Relaxed structures: TaMoS4

Biaxial strain was applied to TaMoS4 in the (10-10) plane. Positive strain is tensile. The atoms and the rest of the lattice relaxed, so that the only stress is the imposed one.

TaMoS4 (P-3m1), -1.6% biaxial strain in the (10-10) plane, relaxed in PBE+D3(BJ) (VASP):
{"group": "C2/m", "cell": {"a": 5.62, "b": 3.176, "c": 23.63, "beta": 90.01}, "sites": [["Mo", "4i", 0.168, 0.5, 0.124], ["S", "4i", 0.164, 0.5, 0.8108], ["S", "4i", 0.1641, 0.5, 0.9411], ["S", "4i", 0.1647, 0.5, 0.3067], ["S", "4i", 0.1647, 0.5, 0.4416], ["Ta", "4i", 0.1671, 0.5, 0.6257]]}

TaMoS4 (P-3m1), -0.8% biaxial strain in the (10-10) plane, relaxed in PBE+D3(BJ) (VASP):
{"group": "C2/m", "cell": {"a": 5.605, "b": 3.201, "c": 23.822, "beta": 90.01}, "sites": [["Mo", "4i", 0.1673, 0.5, 0.1241], ["S", "4i", 0.1654, 0.5, 0.8113], ["S", "4i", 0.1654, 0.5, 0.9405], ["S", "4i", 0.1657, 0.5, 0.3074], ["S", "4i", 0.1657, 0.5, 0.4411], ["Ta", "4i", 0.1669, 0.5, 0.6257]]}

TaMoS4 (P-3m1), +0.8% biaxial strain in the (10-10) plane, relaxed in PBE+D3(BJ) (VASP):
{"group": "C2/m", "cell": {"a": 5.574, "b": 3.253, "c": 24.206, "beta": 90.0}, "sites": [["Mo", "4i", 0.1661, 0.5, 0.1241], ["S", "4i", 0.1678, 0.5, 0.3085], ["S", "4i", 0.1678, 0.5, 0.4399], ["S", "4i", 0.1679, 0.5, 0.8123], ["S", "4i", 0.1679, 0.5, 0.9393], ["Ta", "4i", 0.1662, 0.5, 0.6257]]}

TaMoS4 (P-3m1), +1.6% biaxial strain in the (10-10) plane, relaxed in PBE+D3(BJ) (VASP):
{"group": "C2/m", "cell": {"a": 5.559, "b": 3.279, "c": 24.398, "beta": 90.01}, "sites": [["Mo", "4i", 0.1654, 0.5, 0.8757], ["S", "4i", 0.1687, 0.5, 0.6908], ["S", "4i", 0.1687, 0.5, 0.5606], ["S", "4i", 0.1691, 0.5, 0.0614], ["S", "4i", 0.1691, 0.5, 0.1872], ["Ta", "4i", 0.166, 0.5, 0.3744]]}

TaMoS4 (P-3m1), +1.6% biaxial strain in the (10-10) plane, other dimensions held, relaxed in PBE+D3(BJ) (VASP):
{"group": "C2/m", "cell": {"a": 5.59, "b": 3.279, "c": 24.398, "beta": 90.0}, "sites": [["Mo", "4i", 0.1657, 0.5, 0.1242], ["S", "4i", 0.1683, 0.5, 0.3093], ["S", "4i", 0.1683, 0.5, 0.4392], ["S", "4i", 0.1685, 0.5, 0.8129], ["S", "4i", 0.1685, 0.5, 0.9386], ["Ta", "4i", 0.166, 0.5, 0.6256]]}
